Crystal record: VTaSi2 (P-6m2)

VTaSi2 was modelled from VTaC2 (P3m1; itself made from TaN by substitution) by replacing C by Si.

Method
The geometry is from PBEsol (our DFT code, 420 eV cutoff) under symmetry constraints. Values from the machine-learned potential MACE-MPA-0 follow a separate relaxation.

Computing times, on virtual CPUs of a shared Intel Xeon (Granite Rapids) server
Method | k-points | One run
PBEsol (our DFT code) | 10×10×7 | 56 s on 1 CPU
r2SCAN (VASP) | 10×10×7 | not given
MACE-MPA-0 | n/a | under 1 s on 1 CPU
One run is the wall time to compute the 4-atom cell from scratch, at fixed geometry with those k-points, plus any analysis of its bands, orbitals and charges, which differs between methods.

The plasma energy is the unscreened one, from the bands' slopes on the Fermi surface, which was sampled on a fine grid of its own, and not on the k-mesh. It is not the plasmon's energy, which is shifted by transitions between bands. Among metals that have been measured, Drude fits to optical data mostly come within 10% of such values for simple and noble metals. They are up to about 40% lower for transition metals and their compounds, and lower still for strongly correlated ones. The mean over directions is a root mean square. Spin-orbit coupling can matter with Ta: in tests on metals with 5d elements, it lowered the plasma energy by 5% typically and 17% at most. The spins were started parallel, and another order may lie lower.

Structure
The crystal is hexagonal (P-6m2). Its primitive cell in POSCAR format:
VTaSi2
1.0
4.2807 0 0
-2.1403 3.7072 0
0 0 4.8414
Si V Ta
2 1 1
Direct
0.3333 0.6667 0.4425
0.6667 0.3333 0.9425
0.6667 0.3333 0.4425
0.3333 0.6667 0.9425

Stability
At 0 K, PBEsol finds it unstable against strain. In PBEsol it is unstable against its elements.

Properties
Method | Formation energy (eV/atom) | Spin moment per atom (μB) | Volume per atom (Å³) | Drude plasma energy (mean over directions), in eV
PBEsol | 0.318 | 0.19 | 19.21 | 3.59
MACE-MPA-0 | 0.266 | n/a | 19.94 | n/a

It has no band gap in PBEsol, and the states at the Fermi level are mainly V d and Ta d. With 13×13×9 k-points in place of 10×10×7, PBEsol gives a spin moment per atom of 0.13 μB.